Computed properties of In2Sc5AlN8 (P3m1)

In2Sc5AlN8 was derived from In2Ga5AlN8 (P3m1; itself made from GaN by substitution) by replacing Ga by Sc.

VASP relaxed the cell in PBE, with PBE PAW potentials (N, Al, Sc_sv, In_d), a 520 eV cutoff, Gaussian smearing of 0.1 eV.

Computing times, on virtual CPUs of a shared server
Method | k-points | One run
PBE (VASP) | 8×8×1 | 4.6 min on 2 CPUs
One run is the wall time to compute the 16-atom cell from scratch, at fixed geometry with those k-points, plus any analysis of its bands, orbitals and charges, which differs between methods.

data_In2Sc5AlN8
_symmetry_space_group_name_H-M 'P3m1'
_symmetry_Int_Tables_number 156
_cell_length_a 3.523
_cell_length_b 3.523
_cell_length_c 21.377
_cell_angle_alpha 90
_cell_angle_beta 90
_cell_angle_gamma 120
loop_
_atom_site_label
_atom_site_fract_x
_atom_site_fract_y
_atom_site_fract_z
N1 0.3333 0.6667 0.207
N2 0 0 0.0973
N3 0.3333 0.6667 0.4683
N4 0 0 0.3428
N5 0.3333 0.6667 0.7272
N6 0 0 0.6054
N7 0.3333 0.6667 0.9727
N8 0 0 0.8499
Al1 0.3333 0.6667 0.1182
Sc1 0.3333 0.6667 0.3684
Sc2 0.3333 0.6667 0.6288
Sc3 0 0 0.7516
Sc4 0.3333 0.6667 0.8743
Sc5 0 0 0.9981
In1 0 0 0.2387
In2 0 0 0.5013

Sc has 4 N at 2.09 to 2.13 Å; Al has 4 N at 1.90 to 2.08 Å; In has 4 N at 2.14 to 2.23 Å.

Property | PBE
Band gap (eV) | 1.50
Formation energy (eV/atom) | −1.158
Volume per atom (Å³) | 14.36
Harmonic-mean electron mass (m_e) | 0.322
Harmonic-mean hole mass (m_e) | 0.97

In PBE the gap is direct; the valence edge is mainly N p; the conduction edge is mainly N s and In s. The machine-learned potential PET-MAD-S 1.6 has no result, as it relaxes the crystal to another structure.